Relaxed structures from a DFT study of P on Nb's site in Nb2O5 (C2/c)

They can include metastable forms and reference structures, such as a clean host or a free molecule. Learned potentials proposed many of the starting structures, and made any amorphous part.

A periodic cell (Nb47O120P, charge +2), relaxed in r2SCAN:
168
Lattice="-12.7944 0 -0.0595 -3.5454 7.3394 -10.813 -3.5454 -7.3394 -10.813" pbc="T T T"
O -17.666 -0.057 -20.978
O -7.215 0.71 -20.36
O -10.205 -0.347 -19.664
O -12.752 0.296 -19.147
O -15.622 -0.241 -18.775
O -11.74 -2.059 -18.261
O -18.08 0.276 -18.029
Nb -9.935 -1.164 -17.573
Nb -6.378 -1.188 -17.56
O -8.161 -0.431 -17.61
Nb -12.797 1.265 -17.604
O -14.57 1.972 -17.629
Nb -16.375 1.182 -17.53
O -17.365 -2.108 -16.907
O -10.963 0.371 -16.923
O -17.365 2.802 -16.926
O -7.062 2.091 -16.51
O -7.111 -2.733 -16.396
O -13.492 -0.272 -16.44
O -9.92 2.741 -16.056
O -9.928 -2.151 -16.041
O -16.277 0.286 -15.954
O -12.462 -2.79 -15.558
O -12.443 2.094 -15.568
O -6.078 -0.39 -15.455
O -8.885 -4.43 -14.867
Nb -10.661 -3.688 -14.887
Nb -7.096 -3.716 -14.873
O -15.271 -2.008 -14.888
Nb -17.059 -1.281 -14.873
Nb -13.503 -1.261 -14.904
O -8.866 0.47 -14.883
Nb -10.648 1.2 -14.888
Nb -7.075 1.174 -14.897
O -15.213 2.871 -14.872
Nb -16.954 3.596 -14.881
Nb -13.423 3.643 -14.92
O -5.296 -2.827 -14.182
O -11.68 -0.35 -14.226
O -5.28 2.099 -14.227
O -11.694 4.565 -14.23
O -14.184 -4.581 -13.786
O -7.798 2.744 -13.755
O -14.242 5.197 -13.797
O -7.812 -2.163 -13.703
O -14.192 0.286 -13.732
O -17.074 -5.161 -13.382
O -10.671 2.201 -13.361
O -17.051 4.607 -13.374
O -10.661 -2.71 -13.344
O -17.069 -0.295 -13.337
O -13.185 -2.091 -12.855
O -13.179 2.844 -12.854
O -6.794 -4.512 -12.796
O -6.792 0.386 -12.84
O -6.8 5.28 -12.842
Nb -14.219 6.16 -12.272
Nb -11.397 -6.058 -12.21
Nb -14.201 -3.631 -12.224
Nb -4.971 -3.594 -12.164
O -15.98 -2.889 -12.221
Nb -7.793 -1.166 -12.183
Nb -11.371 -1.119 -12.246
O -9.593 -0.436 -12.185
Nb -14.209 1.295 -12.211
Nb -4.987 1.275 -12.156
O -15.998 2.008 -12.228
Nb -11.389 3.744 -12.175
Nb -7.808 3.707 -12.206
O -9.596 4.447 -12.184
Nb -4.996 6.157 -12.171
Nb -7.814 -6.006 -12.1
O -9.602 -5.326 -12.134
O -12.395 0.387 -11.552
O -12.426 -4.534 -11.527
O -6.006 -2.059 -11.517
O -6.008 2.83 -11.523
O -12.439 5.318 -11.505
O -15.043 -5.319 -11.265
O -14.913 4.673 -11.051
O -8.525 -2.723 -11.007
O -14.914 -0.263 -11.047
O -8.525 2.177 -11.041
O -8.514 7.076 -11.013
O -11.444 -7.038 -10.659
O -11.375 -2.103 -10.657
O -11.374 2.758 -10.653
O -4.984 -4.566 -10.615
O -4.982 0.307 -10.611
O -4.975 5.203 -10.617
O -13.919 -2.842 -10.187
O -13.892 2.113 -10.172
O -7.454 -5.256 -10.105
O -7.504 -0.351 -10.135
O -7.497 4.543 -10.143
P -15.06 -6.201 -10.049
Nb -12.034 -3.572 -9.56
Nb -5.642 -6.128 -9.489
O -10.317 -4.432 -9.484
Nb -8.515 -3.684 -9.465
O -3.916 -1.989 -9.489
Nb -14.932 -1.265 -9.528
Nb -5.697 -1.242 -9.465
O -10.312 0.489 -9.489
Nb -12.108 1.196 -9.494
Nb -8.523 1.206 -9.496
O -3.895 2.922 -9.473
Nb -5.68 3.639 -9.466
Nb -14.911 3.679 -9.517
O -10.305 5.379 -9.454
Nb -12.037 6.101 -9.492
Nb -8.469 6.086 -9.478
O -14.651 -5.166 -8.841
O -13.197 -5.161 -8.755
O -6.713 -2.808 -8.823
O -13.118 -0.368 -8.832
O -6.711 2.095 -8.821
O -13.11 4.588 -8.848
O -9.23 -2.157 -8.322
O -2.836 0.258 -8.287
O -9.226 2.752 -8.334
O -2.83 5.19 -8.308
O -12.053 -2.687 -7.971
O -12.086 2.184 -7.969
O -5.652 -5.191 -7.948
O -5.688 -0.279 -7.922
O -5.685 4.622 -7.933
O -14.618 -2.178 -7.513
O -14.598 2.819 -7.48
O -8.175 -4.527 -7.434
O -8.208 0.378 -7.443
O -4.541 -3.021 -6.887
Nb -6.419 -3.63 -6.783
Nb -12.789 -1.17 -6.806
Nb -9.216 -1.153 -6.788
O -11.017 -0.451 -6.771
Nb -6.402 1.293 -6.778
Nb -2.82 1.283 -6.775
O -4.61 1.996 -6.772
Nb -12.798 3.73 -6.792
Nb -9.223 3.734 -6.798
O -11.012 4.451 -6.791
Nb -2.776 -3.5 -6.413
O -13.832 0.346 -6.158
O -7.4 -2.076 -6.134
O -7.421 2.829 -6.12
O -9.937 2.177 -5.651
O -9.927 -2.724 -5.643
O -3.562 -0.273 -5.601
O -12.845 -2.194 -5.276
O -12.787 2.715 -5.273
O -6.395 0.302 -5.24
O -8.909 -0.352 -4.759
O -2.587 -2.786 -4.69
O -2.525 2.082 -4.721
O -5.333 -1.977 -4.087
Nb -7.115 -1.224 -4.081
O -11.724 0.467 -4.104
Nb -13.507 1.202 -4.102
Nb -9.946 1.208 -4.109
Nb -3.625 -1.078 -3.973
O -1.752 -0.355 -3.399
O -8.13 2.093 -3.416
O -4.318 0.374 -2.894
O -7.092 -0.263 -2.531
O -9.629 0.364 -2.078
O -12.464 -0.461 -1.446
O -2.442 0.386 -0.704

A periodic cell (Nb47O120P, charge +4), relaxed in r2SCAN:
168
Lattice="-12.7944 0 -0.0595 -3.5454 7.3394 -10.813 -3.5454 -7.3394 -10.813" pbc="T T T"
O -17.741 -0.309 -20.901
O -7.417 0.177 -20.311
P -18.751 0.443 -20.056
O -10.271 -0.362 -19.649
O -12.777 0.317 -19.168
O -15.764 -0.187 -18.825
O -18.406 0.377 -18.559
O -11.763 -2.07 -18.255
Nb -9.956 -1.205 -17.581
O -8.175 -0.48 -17.566
Nb -16.232 1.28 -17.598
Nb -12.698 1.272 -17.634
O -14.523 2.032 -17.566
Nb -6.481 -1.393 -17.447
O -17.378 -2.073 -16.971
O -10.965 0.382 -16.95
O -17.354 2.794 -16.928
O -13.507 -0.244 -16.512
O -7.055 2.122 -16.544
O -7.166 -2.827 -16.387
O -16.344 0.268 -16.097
O -9.88 2.759 -16.087
O -9.932 -2.166 -16.038
O -12.461 -2.764 -15.558
O -6.06 -0.365 -15.577
O -12.412 2.117 -15.578
Nb -13.501 -1.207 -14.972
Nb -10.689 -3.685 -14.872
O -15.26 -1.978 -14.903
Nb -17.059 -1.281 -14.914
O -8.84 0.49 -14.91
Nb -7.056 1.212 -14.945
Nb -10.602 1.263 -14.918
O -15.197 2.872 -14.876
Nb -16.931 3.606 -14.889
Nb -13.409 3.654 -14.924
O -8.896 -4.446 -14.827
Nb -7.112 -3.802 -14.77
O -11.643 -0.318 -14.268
O -5.274 -2.82 -14.189
O -5.267 2.106 -14.247
O -11.689 4.58 -14.226
O -14.166 0.326 -13.787
O -7.79 2.74 -13.774
O -14.245 5.191 -13.785
O -7.786 -2.163 -13.719
O -14.207 -4.646 -13.634
O -17.05 -5.17 -13.381
O -10.654 -2.671 -13.355
O -17.038 -0.274 -13.397
O -10.64 2.213 -13.362
O -17.04 4.618 -13.383
O -13.157 -2.001 -12.941
O -6.744 0.37 -12.886
O -13.155 2.852 -12.858
O -6.799 5.269 -12.854
O -6.791 -4.531 -12.794
Nb -11.253 -0.988 -12.33
O -15.981 2.024 -12.252
Nb -14.265 6.139 -12.251
Nb -11.425 -6.087 -12.172
Nb -14.052 -3.464 -12.235
Nb -7.702 -1.174 -12.194
O -9.5 -0.363 -12.205
Nb -14.196 1.303 -12.243
Nb -4.965 1.286 -12.186
Nb -7.807 3.696 -12.22
Nb -11.38 3.752 -12.177
O -9.588 4.452 -12.186
Nb -5.002 6.149 -12.174
Nb -7.851 -6.039 -12.085
O -9.635 -5.338 -12.108
Nb -4.915 -3.644 -12.149
O -15.918 -2.996 -12.108
O -12.361 0.416 -11.579
O -12.493 -4.541 -11.468
O -5.959 -2.095 -11.521
O -6.008 2.811 -11.535
O -12.44 5.314 -11.475
O -14.9 -0.241 -11.082
O -14.939 4.619 -11.06
O -8.497 -2.714 -11.03
O -8.518 2.175 -11.04
O -8.557 7.056 -11.014
O -11.292 -2.045 -10.749
O -11.356 2.77 -10.651
O -11.5 -7.04 -10.617
O -4.915 -4.689 -10.638
O -4.953 0.298 -10.646
O -4.987 5.152 -10.647
O -13.84 -2.74 -10.238
O -13.879 2.099 -10.186
O -7.509 4.531 -10.151
O -7.457 -5.262 -10.115
O -7.464 -0.353 -10.146
O -15.154 -5.307 -9.679
Nb -11.925 -3.434 -9.614
Nb -5.686 -6.17 -9.491
O -10.285 -4.408 -9.484
Nb -8.479 -3.649 -9.475
O -3.874 -1.983 -9.495
Nb -14.913 -1.212 -9.538
Nb -5.653 -1.216 -9.468
O -10.295 0.475 -9.499
Nb -12.075 1.205 -9.501
Nb -8.502 1.195 -9.503
O -3.905 2.888 -9.464
Nb -14.917 3.616 -9.531
Nb -5.681 3.623 -9.479
Nb -12.066 6.041 -9.505
Nb -8.483 6.056 -9.483
O -10.328 5.367 -9.416
O -6.674 -2.802 -8.838
O -13.104 -0.33 -8.836
O -6.712 2.088 -8.819
O -13.133 4.555 -8.844
O -13.14 -4.982 -8.687
O -14.503 -4.572 -8.647
O -9.207 -2.141 -8.329
O -2.838 0.287 -8.307
O -9.229 2.727 -8.319
O -2.862 5.127 -8.265
O -5.612 -5.202 -7.974
O -11.995 -2.598 -8
O -12.067 2.19 -7.966
O -5.661 -0.271 -7.918
O -5.696 4.616 -7.944
O -8.122 -4.511 -7.456
O -14.584 -2.111 -7.508
O -14.598 2.802 -7.473
O -8.188 0.376 -7.44
O -4.499 -3.003 -6.915
Nb -6.37 -3.59 -6.807
Nb -12.759 -1.136 -6.8
Nb -9.203 -1.147 -6.782
O -10.987 -0.416 -6.76
Nb -6.402 1.296 -6.768
Nb -2.83 1.273 -6.768
O -4.613 1.999 -6.758
Nb -12.791 3.706 -6.799
Nb -9.236 3.711 -6.789
O -11.024 4.458 -6.79
Nb -2.726 -3.458 -6.434
O -7.375 -2.069 -6.132
O -13.825 0.367 -6.149
O -7.431 2.826 -6.1
O -9.914 -2.707 -5.644
O -3.554 -0.285 -5.606
O -9.958 2.214 -5.582
O -12.824 -2.191 -5.292
O -12.807 2.733 -5.258
O -6.388 0.31 -5.223
O -2.567 -2.776 -4.696
O -8.905 -0.329 -4.739
O -2.537 2.065 -4.693
O -5.338 -1.974 -4.079
Nb -7.112 -1.205 -4.065
O -11.725 0.45 -4.109
Nb -13.498 1.183 -4.105
Nb -9.955 1.208 -4.062
Nb -3.628 -1.089 -3.973
O -1.761 -0.353 -3.398
O -8.153 2.116 -3.367
O -4.334 0.369 -2.894
O -7.112 -0.255 -2.5
O -9.656 0.349 -2.023
O -12.476 -0.428 -1.452
O -2.49 0.349 -0.709

A periodic cell (Nb47O120P, charge -2), relaxed in r2SCAN:
168
Lattice="-12.7944 0 -0.0595 -3.5454 7.3394 -10.813 -3.5454 -7.3394 -10.813" pbc="T T T"
O -7.395 0.732 -20.417
O -10.232 -0.359 -19.638
O -12.778 0.273 -19.117
O -15.627 -0.315 -18.735
O -11.759 -2.083 -18.268
O -18.144 0.339 -18.08
Nb -9.949 -1.167 -17.601
Nb -6.377 -1.168 -17.583
O -8.171 -0.437 -17.618
Nb -16.378 1.225 -17.644
Nb -12.787 1.274 -17.577
O -14.548 1.958 -17.528
O -17.367 2.816 -16.958
O -17.376 -2.099 -16.949
O -10.967 0.361 -16.931
O -7.118 -2.728 -16.423
O -13.482 -0.299 -16.412
O -7.082 2.14 -16.446
O -9.951 -2.163 -16.066
O -16.336 0.284 -16.026
O -9.937 2.721 -16.047
O -12.469 -2.818 -15.555
O -6.102 -0.385 -15.486
O -12.457 2.09 -15.543
O -8.88 -4.435 -14.888
Nb -10.66 -3.706 -14.89
Nb -7.091 -3.694 -14.883
O -15.284 -2.018 -14.911
Nb -13.5 -1.289 -14.88
Nb -17.048 -1.231 -14.925
O -8.883 0.453 -14.901
Nb -10.687 1.169 -14.889
Nb -7.104 1.175 -14.883
O -15.28 2.903 -14.9
Nb -17.064 3.617 -14.935
Nb -13.504 3.665 -14.877
O -11.641 4.508 -14.253
O -5.305 -2.799 -14.22
O -11.7 -0.372 -14.239
O -5.293 2.08 -14.215
O -14.223 -4.657 -13.675
O -7.831 -2.16 -13.717
O -14.22 0.259 -13.723
O -7.807 2.731 -13.726
O -14.145 5.142 -13.719
O -17.069 -5.161 -13.388
O -10.656 -2.73 -13.353
O -17.069 -0.286 -13.359
O -10.632 2.141 -13.351
O -17.081 4.609 -13.4
O -13.156 2.777 -12.864
O -6.802 -4.526 -12.842
O -13.202 -2.126 -12.83
O -6.802 0.38 -12.83
O -6.787 5.262 -12.848
Nb -11.377 -6.069 -12.175
Nb -7.813 -6.077 -12.199
O -9.594 -5.334 -12.197
Nb -4.999 -3.578 -12.187
O -16.006 -2.869 -12.222
Nb -11.416 -1.209 -12.18
Nb -7.837 -1.166 -12.186
O -9.616 -0.456 -12.199
Nb -14.199 1.268 -12.202
Nb -4.985 1.263 -12.166
O -15.992 1.986 -12.218
Nb -11.352 3.688 -12.187
Nb -7.794 3.717 -12.186
O -9.569 4.438 -12.201
Nb -4.982 6.165 -12.177
Nb -14.248 -3.691 -12.122
Nb -14.199 6.193 -12.149
O -12.346 5.203 -11.607
O -12.416 -4.551 -11.486
O -6.013 -2.035 -11.521
O -12.417 0.352 -11.524
O -5.999 2.819 -11.516
O -14.939 4.556 -11.097
O -8.518 -2.713 -11.013
O -14.934 -0.278 -11.04
O -8.528 2.169 -11.021
O -8.521 7.079 -11.023
O -15.106 -5.084 -10.94
O -11.322 -7.043 -10.646
O -5.058 -4.529 -10.644
O -11.321 -2.148 -10.647
O -4.983 0.302 -10.618
O -11.356 2.705 -10.641
O -4.969 5.193 -10.631
O -13.798 6.807 -10.294
O -13.895 2.083 -10.158
O -7.503 -5.249 -10.14
O -13.875 -2.791 -10.134
O -7.509 -0.351 -10.132
O -7.502 4.541 -10.144
P -15.249 -5.807 -9.553
O -10.319 5.359 -9.55
Nb -5.738 -6.13 -9.483
O -10.28 -4.426 -9.473
Nb -12.099 -3.721 -9.454
Nb -8.523 -3.7 -9.474
O -3.915 -1.972 -9.462
Nb -14.918 -1.252 -9.504
Nb -5.703 -1.26 -9.472
O -10.306 0.454 -9.474
Nb -12.095 1.189 -9.488
Nb -8.526 1.19 -9.483
O -3.921 2.911 -9.459
Nb -14.928 3.646 -9.524
Nb -5.705 3.643 -9.475
Nb -12.188 6.116 -9.516
Nb -8.582 6.074 -9.49
O -6.713 -2.795 -8.807
O -13.128 -0.35 -8.83
O -6.721 2.095 -8.816
O -13.102 4.496 -8.84
O -12.935 -5.187 -8.693
O -2.896 -4.578 -8.457
O -9.233 -2.148 -8.317
O -2.849 0.279 -8.289
O -9.246 2.729 -8.316
O -2.81 5.197 -8.333
O -5.694 -5.16 -7.939
O -12.05 -2.651 -7.949
O -5.693 -0.27 -7.937
O -12.081 2.154 -7.944
O -5.684 4.613 -7.933
O -14.608 -2.116 -7.462
O -14.612 2.809 -7.465
O -8.205 -4.522 -7.433
O -8.211 0.373 -7.433
Nb -2.806 -3.678 -6.796
Nb -6.398 -3.626 -6.76
O -4.597 -2.937 -6.769
Nb -12.782 -1.179 -6.795
Nb -9.227 -1.174 -6.776
O -11.008 -0.426 -6.758
Nb -6.406 1.269 -6.769
Nb -2.831 1.273 -6.756
O -4.62 1.997 -6.765
Nb -12.808 3.722 -6.808
Nb -9.23 3.721 -6.784
O -11.016 4.438 -6.791
O -13.837 0.361 -6.151
O -7.418 -2.072 -6.118
O -7.429 2.812 -6.124
O -9.943 -2.715 -5.624
O -3.565 -0.277 -5.609
O -9.951 2.181 -5.606
O -12.797 -2.156 -5.251
O -12.8 2.719 -5.276
O -6.399 0.287 -5.236
O -2.54 -2.817 -4.755
O -8.917 -0.356 -4.73
O -2.531 2.088 -4.719
O -5.329 -1.988 -4.084
Nb -7.12 -1.267 -4.064
Nb -3.542 -1.274 -4.085
O -11.732 0.462 -4.096
Nb -13.519 1.194 -4.106
Nb -9.945 1.187 -4.075
O -1.75 -0.36 -3.409
O -8.145 2.098 -3.421
O -4.272 0.278 -2.919
O -7.106 -0.275 -2.534
O -9.617 0.364 -2.051
O -12.447 -0.466 -1.454
O -2.454 0.372 -0.721

A periodic cell (Nb47O120P, charge -1, atomic moments summing to 0.7 μB), relaxed in r2SCAN:
168
Lattice="-12.7944 0 -0.0595 -3.5454 7.3394 -10.813 -3.5454 -7.3394 -10.813" pbc="T T T"
O -7.333 0.697 -20.324
O -10.211 -0.359 -19.637
O -12.759 0.277 -19.119
O -15.624 -0.311 -18.737
O -11.758 -2.079 -18.272
O -18.157 0.353 -18.14
Nb -16.385 1.227 -17.654
Nb -9.952 -1.167 -17.59
Nb -6.378 -1.163 -17.597
O -8.173 -0.443 -17.609
Nb -12.794 1.279 -17.581
O -14.559 1.968 -17.571
O -17.376 -2.091 -16.959
O -17.368 2.815 -16.957
O -10.971 0.364 -16.931
O -7.108 -2.728 -16.421
O -13.493 -0.286 -16.427
O -7.087 2.139 -16.446
O -9.95 -2.161 -16.057
O -16.346 0.287 -16.047
O -9.934 2.733 -16.047
O -12.467 -2.806 -15.554
O -6.098 -0.382 -15.5
O -12.454 2.097 -15.549
O -8.876 -4.426 -14.88
Nb -10.656 -3.704 -14.885
Nb -7.082 -3.694 -14.885
O -15.284 -2.006 -14.911
Nb -13.501 -1.274 -14.897
Nb -17.055 -1.234 -14.929
O -8.89 0.462 -14.904
Nb -10.698 1.177 -14.883
Nb -7.109 1.17 -14.885
O -15.262 2.896 -14.896
Nb -17.039 3.602 -14.936
Nb -13.494 3.684 -14.868
O -5.295 -2.804 -14.215
O -11.699 -0.37 -14.233
O -5.289 2.082 -14.22
O -11.634 4.517 -14.246
O -14.22 -4.658 -13.662
O -7.819 -2.16 -13.713
O -14.211 0.263 -13.729
O -7.802 2.729 -13.728
O -14.146 5.157 -13.713
O -17.059 -5.166 -13.39
O -17.064 -0.288 -13.366
O -17.077 4.606 -13.409
O -10.66 -2.722 -13.348
O -10.636 2.146 -13.346
O -13.151 2.786 -12.861
O -6.783 5.26 -12.85
O -6.79 -4.531 -12.828
O -13.202 -2.119 -12.838
O -6.793 0.375 -12.835
Nb -11.367 -6.069 -12.173
Nb -7.808 -6.081 -12.185
O -9.583 -5.33 -12.187
Nb -4.99 -3.601 -12.179
O -15.984 -2.914 -12.193
Nb -11.38 -1.194 -12.173
Nb -7.811 -1.171 -12.182
O -9.594 -0.451 -12.183
Nb -14.191 1.272 -12.206
Nb -4.977 1.266 -12.168
O -15.986 1.986 -12.221
Nb -11.352 3.703 -12.177
Nb -7.793 3.71 -12.186
O -9.566 4.44 -12.197
Nb -4.984 6.152 -12.181
Nb -14.199 -3.647 -12.142
Nb -14.208 6.211 -12.14
O -12.354 5.217 -11.587
O -12.412 -4.542 -11.49
O -6 -2.052 -11.515
O -12.41 0.351 -11.528
O -5.997 2.817 -11.517
O -14.932 -0.282 -11.051
O -14.931 4.569 -11.09
O -8.512 -2.72 -11.016
O -8.524 2.168 -11.021
O -8.507 7.083 -11.011
O -15.032 -5.144 -10.895
O -11.336 -2.157 -10.652
O -11.32 -7.034 -10.642
O -5.013 -4.566 -10.64
O -4.978 0.297 -10.624
O -11.352 2.709 -10.64
O -4.965 5.192 -10.629
O -13.819 6.852 -10.267
O -13.892 2.077 -10.161
O -7.481 -5.251 -10.119
O -13.874 -2.792 -10.133
O -7.498 -0.354 -10.131
O -7.499 4.538 -10.142
O -10.326 5.361 -9.558
Nb -5.742 -6.141 -9.474
P -15.322 -5.722 -9.521
O -10.281 -4.425 -9.468
Nb -8.524 -3.691 -9.472
O -3.905 -1.975 -9.455
Nb -5.691 -1.257 -9.467
Nb -14.913 -1.242 -9.51
O -10.301 0.454 -9.475
Nb -12.089 1.191 -9.488
Nb -8.52 1.188 -9.483
O -3.92 2.91 -9.463
Nb -14.929 3.638 -9.528
Nb -5.707 3.646 -9.469
Nb -12.207 6.126 -9.519
Nb -8.595 6.058 -9.484
Nb -12.105 -3.736 -9.449
O -6.706 -2.795 -8.809
O -13.121 -0.356 -8.828
O -6.718 2.093 -8.813
O -13.105 4.5 -8.839
O -13.009 -5.206 -8.74
O -2.855 -4.588 -8.421
O -9.227 -2.146 -8.319
O -2.842 0.283 -8.293
O -9.242 2.726 -8.313
O -2.819 5.189 -8.333
O -5.695 -5.168 -7.94
O -12.058 -2.67 -7.945
O -5.686 -0.27 -7.931
O -12.079 2.156 -7.945
O -5.688 4.612 -7.927
O -14.613 -2.109 -7.457
O -14.609 2.812 -7.469
O -8.2 -4.514 -7.43
O -8.205 0.372 -7.429
Nb -6.418 -3.628 -6.76
O -4.591 -2.941 -6.789
Nb -12.772 -1.175 -6.796
Nb -9.223 -1.17 -6.776
O -11.002 -0.423 -6.76
Nb -6.4 1.274 -6.767
Nb -2.824 1.28 -6.76
O -4.615 1.996 -6.762
Nb -12.802 3.729 -6.812
Nb -9.228 3.718 -6.782
O -11.011 4.441 -6.791
Nb -2.811 -3.621 -6.715
O -13.834 0.358 -6.156
O -7.413 -2.07 -6.116
O -7.426 2.816 -6.118
O -9.938 -2.709 -5.623
O -3.563 -0.277 -5.608
O -9.949 2.187 -5.598
O -12.801 -2.162 -5.258
O -12.8 2.722 -5.28
O -6.397 0.292 -5.232
O -2.547 -2.824 -4.777
O -8.91 -0.354 -4.729
O -2.528 2.085 -4.721
O -5.321 -1.982 -4.087
Nb -7.112 -1.257 -4.059
Nb -3.543 -1.249 -4.072
O -11.726 0.462 -4.099
Nb -13.51 1.195 -4.113
Nb -9.94 1.186 -4.072
O -1.747 -0.362 -3.414
O -8.141 2.102 -3.417
O -4.271 0.284 -2.916
O -7.094 -0.272 -2.526
O -9.611 0.368 -2.045
O -12.451 -0.458 -1.452
O -2.436 0.369 -0.713

A periodic cell (Nb47O120P, charge +1, atomic moments summing to 0.9 μB), relaxed in r2SCAN:
168
Lattice="-12.7944 0 -0.0595 -3.5454 7.3394 -10.813 -3.5454 -7.3394 -10.813" pbc="T T T"
O -17.623 -0.015 -20.867
O -7.155 0.624 -20.16
O -10.175 -0.369 -19.648
O -12.737 0.296 -19.128
O -15.607 -0.267 -18.757
O -18.179 0.453 -18.504
O -11.729 -2.076 -18.241
Nb -9.938 -1.184 -17.575
Nb -6.364 -1.155 -17.609
O -8.151 -0.444 -17.588
Nb -16.29 1.282 -17.645
Nb -12.739 1.265 -17.588
O -14.536 2.021 -17.622
O -17.378 -2.054 -17.002
O -17.365 2.796 -16.985
O -10.969 0.356 -16.915
O -7.096 2.146 -16.451
O -7.09 -2.702 -16.436
O -13.498 -0.27 -16.432
O -16.378 0.274 -16.127
O -9.936 2.714 -16.052
O -9.924 -2.164 -16.04
O -12.452 -2.797 -15.551
O -6.074 -0.346 -15.566
O -12.466 2.102 -15.541
O -8.867 -4.426 -14.893
Nb -10.655 -3.71 -14.885
Nb -7.081 -3.695 -14.906
O -15.279 -1.982 -14.919
Nb -17.062 -1.255 -14.933
Nb -13.488 -1.264 -14.904
O -8.888 0.467 -14.864
Nb -10.675 1.191 -14.852
Nb -7.099 1.186 -14.894
O -15.277 2.905 -14.92
Nb -17.068 3.619 -14.944
Nb -13.496 3.643 -14.887
O -5.278 -2.804 -14.219
O -11.691 -0.368 -14.203
O -5.303 2.084 -14.223
O -11.702 4.554 -14.213
O -7.804 -2.17 -13.723
O -14.201 0.276 -13.74
O -7.82 2.732 -13.727
O -14.238 5.201 -13.711
O -14.223 -4.698 -13.642
O -17.054 -5.177 -13.402
O -17.053 -0.274 -13.4
O -17.061 4.596 -13.404
O -10.663 -2.73 -13.343
O -10.677 2.193 -13.335
O -6.766 -4.533 -12.849
O -13.209 -2.142 -12.842
O -6.786 0.352 -12.844
O -13.194 2.831 -12.846
O -6.786 5.242 -12.849
Nb -11.332 -6.094 -12.211
Nb -7.751 -6.077 -12.167
O -9.556 -5.364 -12.174
Nb -4.971 -3.642 -12.168
Nb -11.372 -1.201 -12.169
Nb -7.796 -1.198 -12.181
O -9.594 -0.484 -12.159
Nb -14.206 1.264 -12.209
Nb -4.99 1.263 -12.168
O -15.99 1.983 -12.221
Nb -7.818 3.706 -12.188
Nb -11.409 3.757 -12.174
O -9.607 4.439 -12.176
Nb -4.989 6.13 -12.183
Nb -14.249 6.211 -12.202
Nb -14.149 -3.669 -12.135
O -15.958 -2.997 -12.136
O -12.391 -4.575 -11.512
O -5.986 -2.096 -11.518
O -12.394 0.353 -11.534
O -6.005 2.807 -11.517
O -12.437 5.317 -11.479
O -14.913 -0.291 -11.057
O -8.5 -2.75 -11.024
O -8.519 2.169 -11.018
O -14.921 4.705 -11
O -8.498 7.052 -11.015
O -11.375 -7.059 -10.651
O -14.873 -5.334 -10.71
O -11.385 2.746 -10.659
O -4.942 -4.639 -10.632
O -11.401 -2.21 -10.643
O -4.973 0.272 -10.638
O -4.959 5.178 -10.626
O -13.895 2.094 -10.178
O -7.434 -5.273 -10.125
O -13.897 -2.845 -10.138
O -7.49 -0.367 -10.14
O -7.482 4.532 -10.137
Nb -5.464 -6.2 -9.462
O -10.294 -4.457 -9.484
Nb -12.087 -3.769 -9.484
Nb -8.473 -3.769 -9.507
O -3.899 -1.997 -9.458
Nb -14.914 -1.27 -9.519
Nb -5.69 -1.272 -9.466
O -10.301 0.47 -9.491
Nb -12.085 1.178 -9.504
Nb -8.504 1.179 -9.485
O -3.891 2.912 -9.476
Nb -14.898 3.634 -9.515
Nb -5.681 3.627 -9.466
Nb -12.018 6.093 -9.492
Nb -8.435 6.104 -9.47
O -10.275 5.382 -9.439
P -14.832 -6.107 -9.254
O -13.208 -5.326 -8.852
O -13.103 -0.372 -8.851
O -13.118 4.585 -8.852
O -6.7 -2.821 -8.822
O -6.706 2.082 -8.82
O -15.482 -4.739 -8.439
O -9.213 -2.196 -8.324
O -2.826 0.272 -8.301
O -9.224 2.724 -8.313
O -2.869 5.181 -8.295
O -5.642 -5.192 -7.955
O -12.099 -2.775 -7.956
O -12.094 2.188 -7.981
O -5.681 -0.285 -7.934
O -5.678 4.602 -7.925
O -14.609 -2.114 -7.486
O -14.607 2.827 -7.491
O -8.175 -4.541 -7.437
O -8.199 0.356 -7.447
Nb -6.386 -3.651 -6.778
Nb -2.8 -3.683 -6.821
O -4.58 -2.957 -6.83
Nb -12.79 -1.188 -6.815
Nb -9.211 -1.205 -6.808
O -11.007 -0.481 -6.82
Nb -6.402 1.262 -6.774
Nb -2.824 1.271 -6.773
O -4.612 1.985 -6.78
Nb -12.794 3.725 -6.813
Nb -9.219 3.714 -6.785
O -11.007 4.441 -6.794
O -13.82 0.356 -6.17
O -7.405 -2.098 -6.12
O -7.42 2.808 -6.113
O -9.941 -2.714 -5.608
O -3.558 -0.271 -5.608
O -9.945 2.198 -5.595
O -12.798 -2.172 -5.279
O -12.807 2.737 -5.284
O -6.392 0.281 -5.237
O -2.533 -2.829 -4.786
O -8.908 -0.352 -4.746
O -2.52 2.091 -4.737
O -5.327 -1.992 -4.091
Nb -7.111 -1.268 -4.088
Nb -3.534 -1.275 -4.093
O -11.726 0.456 -4.131
Nb -13.514 1.176 -4.122
Nb -9.939 1.174 -4.084
O -1.741 -0.374 -3.426
O -8.13 2.087 -3.405
O -4.227 0.262 -2.881
O -7.083 -0.287 -2.541
O -9.61 0.352 -2.046
O -12.486 -0.423 -1.452
O -2.407 0.357 -0.67
